Relaxed structures: NaNCO

In NaNCO, every N atom was replaced by P or As. Each began in the structure of NaNCO, and the atoms and the lattice relaxed within its symmetry.

NaPCO (R3m), unstable to distortion according to a learned potential, relaxed in PBEsol (VASP):
{"group": "R3m", "cell": {"a": 4.233, "c": 16.042}, "sites": [["C", "3a", 0, 0, 0.9839], ["Na", "3a", 0, 0, 0.5156], ["O", "3a", 0, 0, 0.9073], ["P", "3a", 0, 0, 0.0832]]}

NaPCO (R3m), unstable to distortion according to a learned potential, relaxed in LDA (GPAW):
{"group": "R3m", "cell": {"a": 4.002, "c": 16.003}, "sites": [["C", "3a", 0, 0, 0.0181], ["Na", "3a", 0, 0, 0.478], ["O", "3a", 0, 0, 0.0948], ["P", "3a", 0, 0, 0.9192]]}

NaPCO (R3m), unstable to distortion according to a learned potential, relaxed in SCAN (VASP):
{"group": "R3m", "cell": {"a": 4.108, "c": 16.178}, "sites": [["C", "3a", 0, 0, 0.9828], ["Na", "3a", 0, 0, 0.5201], ["O", "3a", 0, 0, 0.907], ["P", "3a", 0, 0, 0.0801]]}

NaPCO (R3m), unstable to distortion according to a learned potential, relaxed in PBE (CP2K) (doubtful: it relaxed to a cell whose proportions differ from the given one's by over 8%):
{"group": "R3m", "cell": {"a": 4.532, "c": 15.827}, "sites": [["C", "3a", 0, 0, 0.9866], ["Na", "3a", 0, 0, 0.506], ["O", "3a", 0, 0, 0.909], ["P", "3a", 0, 0, 0.0884]]}

NaAsCO (R3m), unstable to distortion according to a learned potential, relaxed in r2SCAN (VASP):
{"group": "R3m", "cell": {"a": 5.065, "c": 15.96}, "sites": [["As", "3a", 0, 0, 0.8899], ["C", "3a", 0, 0, 0], ["Na", "3a", 0, 0, 0.5459], ["O", "3a", 0, 0, 0.0742]]}

NaAsCO (R3m), unstable to distortion according to a learned potential, relaxed in PBEsol (VASP):
{"group": "R3m", "cell": {"a": 5.061, "c": 16.111}, "sites": [["As", "3a", 0, 0, 0.1122], ["C", "3a", 0, 0, 0.0023], ["Na", "3a", 0, 0, 0.4471], ["O", "3a", 0, 0, 0.9285]]}

NaAsCO (R3m), unstable to distortion according to a learned potential, relaxed in LDA (GPAW):
{"group": "R3m", "cell": {"a": 4.942, "c": 14.564}, "sites": [["As", "3a", 0, 0, 0.1173], ["C", "3a", 0, 0, 0.9967], ["Na", "3a", 0, 0, 0.4604], ["O", "3a", 0, 0, 0.9156]]}

NaAsCO (R3m), unstable to distortion according to a learned potential, relaxed in SCAN (VASP):
{"group": "R3m", "cell": {"a": 5.044, "c": 15.871}, "sites": [["As", "3a", 0, 0, 0.1111], ["C", "3a", 0, 0, 0.0001], ["Na", "3a", 0, 0, 0.4531], ["O", "3a", 0, 0, 0.9257]]}
